La2PdPtAu2Al4 (Amm2)

La2PdPtAu2Al4 was derived from CaPtAuAl2 (I4mm) by replacing 50% of the Pt by Pd in an ordered pattern, then replacing Ca by La.

Structure relaxed by r2SCAN in our DFT code. Also run on that structure: the hybrid HSE03+SOC (our DFT code). Relaxed separately: the hybrid HSE06 (our DFT code) and PBEsol (our DFT code).

Computing times, on virtual CPUs of a shared Intel Xeon server
Method | k-points | One run
r2SCAN (our DFT code) | 5×6×6 | 1.8 min on 1 CPU
r2SCAN (VASP) | 5×6×6 | not given
PBEsol (our DFT code) | 5×6×6 | 68 s on 1 CPU
mTASK (VASP) | 5×6×6 | not given
r2SCAN+SOC (our DFT code) | 5×6×6 | 2.2 min on 2 CPUs
HSE03+SOC (our DFT code) | 5×6×6 | 6.7 min on 16 CPUs
HSE06 (our DFT code) | 5×6×6 | 1.7 min on 6 CPUs
One run is the wall time to compute the 10-atom cell from scratch, at fixed geometry with those k-points, plus any analysis of its bands, orbitals and charges, which differs between methods.

HSE06 tends to make a metal's bands too wide and its moments too large, so a GGA is often nearer to measurement. HSE03+SOC tends to make a metal's bands too wide and its moments too large, so a GGA is often nearer to measurement. HSE03 is the screened hybrid HSE with about the range that was first printed for it, which is shorter than HSE06's. The density of states is a broadened average over interpolated bands, and can be 20% or more from the value at the Fermi level itself.

Property | r2SCAN | HSE06 | PBEsol | HSE03+SOC
Formation energy (eV/atom) | −0.936 | −0.959 | −0.863 | n/a
Volume per atom (Å³) | 20.42 | 20.44 | 19.98 | n/a
Density of states at E_F (states/eV per atom) | 0.56 | 0.47 | 0.59 | 0.50

It has no band gap in r2SCAN. It has none in HSE03+SOC or HSE06 either. With 7×8×8 k-points in place of 5×6×6, r2SCAN gives a density of states at E_F of 0.61 states/eV per atom.

At 0 K, the machine-learned potential PET-OMat-S finds no imaginary vibration in a supercell of 80 atoms.

data_La2PdPtAu2Al4
_symmetry_space_group_name_H-M 'Amm2'
_symmetry_Int_Tables_number 38
_cell_length_a 6.04
_cell_length_b 6.06
_cell_length_c 11.158
_cell_angle_alpha 90
_cell_angle_beta 90
_cell_angle_gamma 90
loop_
_atom_site_label
_atom_site_fract_x
_atom_site_fract_y
_atom_site_fract_z
Al1 0.251 0.2526 0.2554
La1 0 0 0.0036
La2 0.5 0 0.501
Pd1 0 0 0.3727
Pt1 0.5 0 0.875
Au1 0.5 0 0.1236
Au2 0 0 0.6212